Crystal record: MgCd5S4Te2 (P1)

MgCd5S4Te2 was built from Zn3S2Te (Imm2; itself made from ZnS by substitution) by replacing 83.3% of the Zn by Cd in an ordered pattern, then replacing Zn by Mg.

Method
Structure relaxed by HSE06 in our DFT code. Relaxed separately: r2SCAN (our DFT code) and the machine-learned potential PET-MAD-S 1.6.

Computing times, on virtual CPUs of a shared AMD EPYC server
Method | k-points | One run
HSE06 (our DFT code) | 2×2×2 | 66 s on 1 CPU
r2SCAN (our DFT code) | 4×5×4 | 3.4 min on 1 CPU
PET-MAD-S 1.6 | n/a | under 1 s on 1 CPU
One run is the wall time to compute the 12-atom cell from scratch, at fixed geometry with those k-points, plus any analysis of its bands, orbitals and charges, which differs between methods. Semilocal runs correct the energies, forces and stresses of HSE06 (our DFT code) for a coarse k-mesh, and a single run's time leaves them out.

Spin-orbit coupling is left out of the properties listed below, though the crystal holds Te. The formation energy's elemental references include the S8 molecule. The HSE06 k-mesh is coarse, which can put its gap about 0.05 eV off.

Structure
The crystal is triclinic (P1). Its primitive cell in POSCAR format:
MgCd5S4Te2
1.0
4.2959 -0.0121 -6.0463
4.296 0.0121 6.0464
-2.148 -6.4657 -3.0361
S Cd Mg Te
4 5 1 2
Direct
0.1262 0.0442 0.3397
0.622 0.5514 0.3482
0.1346 0.7062 0.6598
0.6232 0.1958 0.6598
0.0187 0.9791 0.9994
0.5204 0.4821 0.0012
0.9889 0.6902 0.3633
0.4937 0.1875 0.3575
0.9911 0.3304 0.643
0.488 0.8295 0.6349
0.122 0.3785 0.0025
0.621 0.875 0.9906

Properties
Property | Method and value
Band gap (eV) | HSE06 gives 1.61, r2SCAN gives 1.20
Formation energy (eV/atom) | HSE06 gives −0.813, r2SCAN gives −0.839, PET-MAD-S 1.6 gives −0.847
Volume per atom (Å³) | HSE06 gives 27.96, r2SCAN gives 27.88, PET-MAD-S 1.6 gives 27.85
Bulk modulus (GPa) | PET-MAD-S 1.6 gives 51

In HSE06 the gap is nearly direct. Local-orbital LDA in the program GPAW disagrees on the band gap, giving 0.52 eV. PBEsol in our DFT code disagrees on the band gap, giving 0.70 eV.

Stability
At 0 K, HSE06 finds no imaginary vibration at the zone centre.